Crystal record: Sr2La2Ag2SeS5 (Cm)

This crystal was derived from SrLaAgSe3 (C2/m) by replacing 83.3% of the Se by S in an ordered pattern.

The geometry is from r2SCAN (our DFT code, 500 eV cutoff) under symmetry constraints. Single-point runs followed with the hybrid HSE06 (VASP). Values from PBEsol (our DFT code) follow a separate relaxation.

Computing times, on virtual CPUs of a shared AMD EPYC server
Method | k-points | One run
r2SCAN (our DFT code) | 6×3×6 | 3 min on 1 CPU
PBEsol (our DFT code) | 6×3×6 | 96 s on 1 CPU
HSE06 (VASP) | 3×2×3 | not given
DD-RSH-CAM+SOC (our DFT code) | 3×2×3 | 7.6 min on 4 CPUs
One run is the wall time to compute the 12-atom cell from scratch, at fixed geometry with those k-points, plus any analysis of its bands, orbitals and charges, which differs between methods. One run of DD-RSH-CAM+SOC (our DFT code) leaves out the run for its permittivity.

The formation energy's elemental references include the S8 molecule.

data_Sr2La2Ag2SeS5
_symmetry_space_group_name_H-M 'Cm'
_symmetry_Int_Tables_number 8
_cell_length_a 18.087
_cell_length_b 4.128
_cell_length_c 8.513
_cell_angle_alpha 90
_cell_angle_beta 104.25
_cell_angle_gamma 90
loop_
_atom_site_label
_atom_site_fract_x
_atom_site_fract_y
_atom_site_fract_z
S1 0.0025 0 0.0058
S2 0.4984 0 0.4946
Se1 0.8325 0 0.6543
S3 0.1715 0 0.3532
S4 0.8228 0 0.1632
S5 0.1715 0 0.828
Sr1 0.6302 0 0.0696
Sr2 0.3755 0 0.9404
Ag1 0.9818 0 0.2921
Ag2 0.0175 0 0.7088
La1 0.6608 0 0.5898
La2 0.335 0 0.4002

At 0 K, r2SCAN finds a vibration that is very soft or unstable, though PBEsol finds no imaginary vibration at the zone centre. Its r2SCAN energy of mixing from SrLaAgSe3 and SrLaAgS3 in the C2/m structure is +10 meV/atom.

Band gap (eV): r2SCAN gives 1.45, HSE06 gives 2.02, PBEsol gives 0.99
Formation energy (eV/atom): r2SCAN gives −1.872, PBEsol gives −1.631
Volume per atom (Å³): r2SCAN gives 25.67, PBEsol gives 24.57
Bulk modulus (GPa): PBEsol gives 53

In r2SCAN the gap is nearly direct; the valence edge is mainly S p and Ag d; the conduction edge is mainly La d.